Crystal record: NbMo5PtCu (Pmm2)

NbMo5PtCu was built from NbMo5PtAl (Pmm2; itself made from Mo3Al by substitution) by replacing Al by Cu.

We optimised the atoms and lattice with plane-wave r2SCAN in our DFT code, keeping the symmetry. We then ran the hybrid HSE06 (our DFT code) and the hybrid HSE12s+SOC (our DFT code) on the result. For comparison we relaxed it with PBEsol (our DFT code).

Computing times, on virtual CPUs of a shared AMD EPYC server
Method | k-points | One run
r2SCAN (our DFT code) | 8×8×8 | 2.8 min on 1 CPU
r2SCAN (VASP) | 8×8×8 | not given
PBEsol (our DFT code) | 8×8×8 | 1.7 min on 1 CPU
r2SCAN+SOC (our DFT code) | 8×8×8 | 2.9 min on 4 CPUs
HSE06 (our DFT code) | 7×7×7 | 97 s on 8 CPUs
HSE12s+SOC (our DFT code) | 7×7×7 | 9.6 min on 16 CPUs
One run is the wall time to compute the 8-atom cell from scratch, at fixed geometry with those k-points, plus any analysis of its bands, orbitals and charges, which differs between methods.

HSE06 tends to make a metal's bands too wide and its moments too large, so a GGA is often nearer to measurement. HSE12s+SOC tends to make a metal's bands too wide and its moments too large, so a GGA is often nearer to measurement. HSE12s is a refit of the screened hybrid HSE06, with more exact exchange of half the range. The density of states is a broadened average over interpolated bands, and can be 20% or more from the value at the Fermi level itself.

The crystal is orthorhombic (Pmm2). Its primitive cell in JSON:
{"lattice_angstrom": [[4.9695, 0.0, 0.0], [0.0, 4.9677, 0.0], [0.0, 0.0, 4.9721]], "species": ["Cu", "Nb", "Mo", "Mo", "Mo", "Mo", "Mo", "Pt"], "fractional": [[0.5, 0.5, 0.4984], [0.0, 0.5, 0.252], [0.5, 0.2544, 0.9942], [0.5, 0.7456, 0.9942], [0.2551, 0.0, 0.5062], [0.7449, 0.0, 0.5062], [0.0, 0.5, 0.7466], [0.0, 0.0, 0.0021]]}

Property | Method and value
Formation energy (eV/atom) | r2SCAN gives −0.019, PBEsol gives −0.035
Volume per atom (Å³) | r2SCAN gives 15.34, PBEsol gives 15.07
Bulk modulus (GPa) | PBEsol gives 258
Density of states at E_F (states/eV per atom) | r2SCAN gives 1.02, HSE06 gives 0.83, PBEsol gives 1.03, HSE12s+SOC gives 0.82
Shear modulus (GPa) | PBEsol gives 99
Debye temperature from elasticity (K) | PBEsol gives 397
Highest phonon at Γ (cm⁻¹) | PBEsol gives 305

It has no band gap in r2SCAN, and the states at the Fermi level are mainly Mo d. It has none in HSE06 or HSE12s+SOC either.

At 0 K, PBEsol finds an imaginary vibration in a supercell of 64 atoms, which may only come from too few k-points.